Relaxed structures: Pb2CdS3

In Pb2CdS3, every Cd atom was replaced by Mg, Zn, Sn or Hg. Each began in the structure of Pb2CdS3, and the atoms and the lattice relaxed within its symmetry.

Pb2CdS3 (I4/mmm), unstable to distortion according to a learned potential, relaxed in r2SCAN:
{"group": "I4/mmm", "cell": {"a": 4.166, "c": 17.259}, "sites": [["Cd", "2a", 0, 0, 0], ["Pb", "4e", 0, 0, 0.3398], ["S", "2b", 0, 0, 0.5], ["S", "4e", 0, 0, 0.1503]]}

Pb2MgS3 (I4/mmm), unstable to distortion according to a learned potential, relaxed in PBEsol:
{"group": "I4/mmm", "cell": {"a": 4.072, "c": 16.997}, "sites": [["Mg", "2a", 0, 0, 0], ["Pb", "4e", 0, 0, 0.3379], ["S", "2b", 0, 0, 0.5], ["S", "4e", 0, 0, 0.1481]]}

Pb2ZnS3 (I4/mmm), unstable to distortion according to a learned potential, relaxed in r2SCAN:
{"group": "I4/mmm", "cell": {"a": 4.148, "c": 16.991}, "sites": [["Pb", "4e", 0, 0, 0.3441], ["S", "2b", 0, 0, 0.5], ["S", "4e", 0, 0, 0.1356], ["Zn", "2a", 0, 0, 0]]}

Pb2ZnS3 (I4/mmm), unstable to distortion according to a learned potential, relaxed in PBEsol:
{"group": "I4/mmm", "cell": {"a": 4.087, "c": 16.674}, "sites": [["Pb", "4e", 0, 0, 0.3405], ["S", "2b", 0, 0, 0.5], ["S", "4e", 0, 0, 0.1386], ["Zn", "2a", 0, 0, 0]]}

Pb2SnS3 (I4/mmm), relaxed in r2SCAN:
{"group": "I4/mmm", "cell": {"a": 4.19, "c": 17.772}, "sites": [["Pb", "4e", 0, 0, 0.3342], ["S", "2b", 0, 0, 0.5], ["S", "4e", 0, 0, 0.1631], ["Sn", "2a", 0, 0, 0]]}

Pb2SnS3 (I4/mmm), relaxed in PBEsol:
{"group": "I4/mmm", "cell": {"a": 4.138, "c": 17.555}, "sites": [["Pb", "4e", 0, 0, 0.3337], ["S", "2b", 0, 0, 0.5], ["S", "4e", 0, 0, 0.1631], ["Sn", "2a", 0, 0, 0]]}

Pb2HgS3 (I4/mmm), unstable to distortion according to a learned potential, relaxed in PBEsol:
{"group": "I4/mmm", "cell": {"a": 4.143, "c": 16.92}, "sites": [["Hg", "2a", 0, 0, 0], ["Pb", "4e", 0, 0, 0.3382], ["S", "2b", 0, 0, 0.5], ["S", "4e", 0, 0, 0.1532]]}

Pb2MgS3 (I4/mmm), held on the lattice of Pb2CdS3, relaxed in r2SCAN:
{"group": "I4/mmm", "cell": {"a": 4.165, "c": 17.27}, "sites": [["Mg", "2a", 0, 0, 0], ["Pb", "4e", 0, 0, 0.341], ["S", "2b", 0, 0, 0.5], ["S", "4e", 0, 0, 0.1448]]}

Pb2MgS3 (I4/mmm), held on the lattice of Pb2CdS3, relaxed in PBEsol:
{"group": "I4/mmm", "cell": {"a": 4.111, "c": 17.024}, "sites": [["Mg", "2a", 0, 0, 0], ["Pb", "4e", 0, 0, 0.3385], ["S", "2b", 0, 0, 0.5], ["S", "4e", 0, 0, 0.148]]}
